Computed properties of MnFe6Pd (P4/mmm)

MnFe6Pd was modelled from MnFe6Pt (P4/mmm; itself made from MnFe3 by substitution) by replacing Pt by Pd.

How was it computed?
PBEsol: plane-wave DFT (VASP), gave the structure
MACE-MPA-0: machine-learned potential, relaxed for itself
r2SCAN: meta-GGA DFT (Quantum ESPRESSO), at the PBEsol geometry

Computing times, on virtual CPUs of a shared server
Method | k-points | One run
PBEsol (VASP) | 9×9×6 | not given
r2SCAN (Quantum ESPRESSO) | 9×9×6 | 9.5 min on 16 CPUs
MACE-MPA-0 | n/a | under 1 s on 1 CPU
One run is the wall time to compute the 8-atom cell from scratch, at fixed geometry with those k-points, plus any analysis of its bands, orbitals and charges, which differs between methods.

The density of states is a broadened average over interpolated bands, and can be 20% or more from the value at the Fermi level itself. The formation energy's elemental references include antiferromagnetic fcc Mn. Bulk MnFe6Pd was computed with parallel spins. At its relaxed geometry under PBEsol, the lower of two antiparallel starts ends within 15 meV per magnetic atom, so the true order is left open.

What does the calculation predict?
Formation energy (eV/atom): PBEsol gives 0.114, MACE-MPA-0 gives 0.066
Spin moment per atom (μB): PBEsol gives 2.13, r2SCAN gives 2.62
Volume per atom (Å³): PBEsol gives 11.65, MACE-MPA-0 gives 12.45
Bulk modulus (GPa): MACE-MPA-0 gives 153
Density of states at E_F (states/eV per atom): PBEsol gives 1.16, r2SCAN gives 0.64

It has no band gap in PBEsol, and the states at the Fermi level are mainly Fe d.

What is known of its stability?
At 0 K, MACE-MPA-0 finds no imaginary vibration in a supercell of 64 atoms. In PBEsol it is unstable against its elements.

Where are the atoms?
The crystal is tetragonal (P4/mmm). Its primitive cell in fractional coordinates:
a, b, c = 4.031, 4.031, 5.735 Å; α, β, γ = 90°, 90°, 90°
Mn 0 0 0.5
Fe 0 0.5 0.7629
Fe 0 0.5 0.2371
Fe 0 0 0
Fe 0.5 0 0.7629
Fe 0.5 0 0.2371
Fe 0.5 0.5 0
Pd 0.5 0.5 0.5